Relaxed structures: HfTaNbC3

One point defect at a time was put into HfTaNbC3: Nb vacancy; Hf vacancy; Nb-on-Hf antisite. The perfect cell has 30 atoms. Its lattice was held, and the atoms relaxed.

HfTaNbC3 (Imm2), relaxed in r2SCAN:
{"group": "Imm2", "cell": {"a": 3.197, "b": 4.524, "c": 9.592}, "sites": [["C", "2b", 0, 0.5, 0.0017], ["C", "2b", 0, 0.5, 0.336], ["C", "2b", 0, 0.5, 0.6627], ["Hf", "2a", 0, 0, 0.333], ["Nb", "2a", 0, 0, 0.6679], ["Ta", "2a", 0, 0, 0.9987]]}

A neutral Nb vacancy in HfTaNbC3 (Imm2), 30-atom cell, relaxed in r2SCAN:
29
Lattice="4.7957 2.2619 -4.7958 4.7957 2.2619 4.7958 6.3942 -4.5239 0" pbc="T T T"
C 7.993 0 -4.766
C 9.576 -2.282 -3.232
Nb 9.585 -0.057 -3.197
Nb 6.401 0.057 -3.197
C 6.409 2.282 -3.232
Hf 7.927 -2.305 -1.643
C 4.793 0.011 -1.568
C 7.993 0 -1.586
C 11.193 -0.011 -1.568
Hf 4.796 2.262 -1.552
Hf 8.058 2.305 -1.643
C 6.384 -2.285 0.012
C 9.533 -2.254 -0.008
Ta 12.725 -0.069 0.032
Ta 6.393 0.044 0.007
Ta 9.593 -0.044 0.007
Ta 3.261 0.069 0.032
C 6.453 2.254 -0.008
C 9.601 2.285 0.012
C 4.823 -0.119 1.534
C 11.162 0.119 1.534
Nb 8.051 -2.272 1.602
C 7.993 0 1.558
Nb 7.935 2.272 1.602
Hf 6.398 0.028 3.18
Hf 9.588 -0.028 3.18
C 9.529 -2.259 3.282
C 6.457 2.259 3.282
Ta 4.796 2.262 4.736

A neutral Nb vacancy in HfTaNbC3 (Imm2), 30-atom cell, relaxed in PBEsol:
29
Lattice="4.7646 2.2474 -4.766 4.7646 2.2474 4.766 6.3528 -4.4949 0" pbc="T T T"
C 7.941 0 -4.735
C 9.518 -2.265 -3.211
Nb 9.527 -0.056 -3.175
Nb 6.355 0.056 -3.175
C 6.364 2.265 -3.211
Hf 7.882 -2.284 -1.629
C 4.762 0.007 -1.567
C 7.941 0 -1.58
C 11.12 -0.007 -1.567
Hf 8 2.284 -1.629
Hf 4.765 2.247 -1.547
C 6.345 -2.264 0.016
C 9.48 -2.241 0
Ta 12.648 -0.056 0.03
Ta 6.352 0.036 0.005
Ta 9.53 -0.036 0.005
Ta 3.234 0.056 0.03
C 6.402 2.241 0
C 9.537 2.264 0.016
C 4.789 -0.102 1.528
C 7.941 0 1.549
C 11.094 0.102 1.528
Nb 7.993 -2.255 1.594
Nb 7.89 2.255 1.594
C 9.475 -2.245 3.249
Hf 6.355 0.025 3.16
Hf 9.527 -0.025 3.16
C 6.407 2.245 3.249
Ta 4.765 2.247 4.714

A neutral Hf vacancy in HfTaNbC3 (Imm2), 30-atom cell, relaxed in r2SCAN:
29
Lattice="4.7957 2.2619 -4.7958 4.7957 2.2619 4.7958 6.3942 -4.5239 0" pbc="T T T"
C 7.963 0.003 -4.727
Nb 9.591 0 -3.274
C 9.595 -2.245 -3.245
C 6.394 2.262 -3.234
Nb 6.305 -0.076 -3.138
Hf 7.953 -2.252 -1.599
Hf 11.19 -2.212 -1.602
C 4.783 0.022 -1.581
C 7.97 -0.013 -1.578
C 11.213 0.013 -1.578
Hf 7.992 2.212 -1.602
Ta 6.316 -0.065 -0.055
Ta 12.867 0.065 -0.055
Ta 6.394 -4.47 -0.023
C 9.592 -2.243 0.03
Ta 3.198 -0.054 -0.023
C 9.591 2.243 0.03
C 6.394 2.262 0.017
C 6.424 -2.265 0.068
Ta 9.591 0 0.063
C 7.957 0.001 1.515
C 11.226 -0.001 1.515
Nb 11.191 -2.206 1.622
C 4.792 -0.017 1.551
Nb 7.992 2.206 1.622
Nb 8.082 -2.186 1.658
C 9.604 -2.284 3.215
Hf 6.434 -0.01 3.196
C 6.394 2.262 3.22

A neutral Hf vacancy in HfTaNbC3 (Imm2), 30-atom cell, relaxed in PBEsol:
29
Lattice="4.7646 2.2474 -4.766 4.7646 2.2474 4.766 6.3528 -4.4949 0" pbc="T T T"
C 7.92 0.003 -4.705
C 9.531 -2.236 -3.22
Nb 9.529 0 -3.236
C 6.353 2.247 -3.211
Nb 6.278 -0.062 -3.125
Hf 7.902 -2.24 -1.59
Hf 11.116 -2.207 -1.592
C 4.754 0.007 -1.575
C 7.922 -0.01 -1.573
C 11.136 0.01 -1.573
Hf 7.943 2.207 -1.592
Ta 6.351 -4.45 -0.02
C 9.529 -2.235 0.029
Ta 6.285 -0.055 -0.048
Ta 3.178 -0.045 -0.02
Ta 12.773 0.055 -0.048
C 6.353 2.247 0.019
C 9.53 2.235 0.029
C 6.374 -2.25 0.061
Ta 9.529 0 0.052
C 4.763 -0.011 1.546
C 7.915 0.001 1.516
C 11.143 -0.001 1.516
Nb 8.016 -2.185 1.641
Nb 11.117 -2.202 1.609
Nb 7.942 2.202 1.609
C 9.54 -2.254 3.191
Hf 6.392 -0.007 3.176
C 6.353 2.247 3.195

A neutral Nb-on-Hf antisite in HfTaNbC3 (Imm2), 30-atom cell, relaxed in r2SCAN:
30
Lattice="4.7957 2.2619 -4.7958 4.7957 2.2619 4.7958 6.3942 -4.5239 0" pbc="T T T"
C 9.592 -2.261 -3.241
Nb 6.388 -0.028 -3.185
Nb 9.591 0 -3.208
C 6.394 2.262 -3.241
Hf 7.987 -2.26 -1.601
C 4.808 -0.012 -1.571
C 7.994 0.004 -1.574
C 11.189 -0.004 -1.574
Hf 4.797 2.257 -1.604
Hf 7.991 2.267 -1.604
C 3.206 -2.259 0.005
C 6.385 -2.264 0.005
C 9.592 -2.262 0.021
Ta 3.199 -0.009 -0.017
Ta 6.395 -0.011 -0.003
Ta 9.591 0 0.002
Ta 12.787 0.011 -0.003
C 6.394 2.262 0.019
C 9.591 2.262 0.021
Nb 7.999 -2.234 1.611
Nb 11.188 -2.243 1.617
C 4.795 -0.001 1.555
C 7.999 0.002 1.572
C 11.184 -0.002 1.572
Nb 7.995 2.243 1.617
C 9.579 -2.25 3.224
Hf 6.4 -0.002 3.195
Nb 9.591 0 3.183
C 6.394 2.262 3.225
Ta 11.188 -2.253 4.779

A neutral Nb-on-Hf antisite in HfTaNbC3 (Imm2), 30-atom cell, relaxed in PBEsol:
30
Lattice="4.7646 2.2474 -4.766 4.7646 2.2474 4.766 6.3528 -4.4949 0" pbc="T T T"
C 9.529 -2.246 -3.219
Nb 6.351 -0.018 -3.168
Nb 9.529 0 -3.185
C 6.353 2.247 -3.22
Hf 7.935 -2.246 -1.592
C 4.777 -0.016 -1.568
C 7.943 0.004 -1.57
C 11.115 -0.004 -1.57
Hf 4.766 2.241 -1.593
Hf 7.94 2.254 -1.593
C 3.188 -2.246 0.006
C 6.342 -2.249 0.006
C 9.529 -2.248 0.024
Ta 3.178 -0.006 -0.015
Ta 6.356 -0.008 -0.002
Ta 9.529 0 0.003
Ta 12.702 0.008 -0.002
C 6.353 2.247 0.023
C 9.53 2.248 0.024
C 4.765 -0.001 1.547
Nb 7.943 -2.23 1.598
Nb 11.116 -2.235 1.607
C 7.95 0.001 1.565
C 11.109 -0.001 1.565
Nb 7.943 2.235 1.607
C 9.517 -2.232 3.198
Hf 6.359 -0.001 3.174
Nb 9.529 0 3.165
C 6.353 2.247 3.199
Ta 11.116 -2.241 4.751
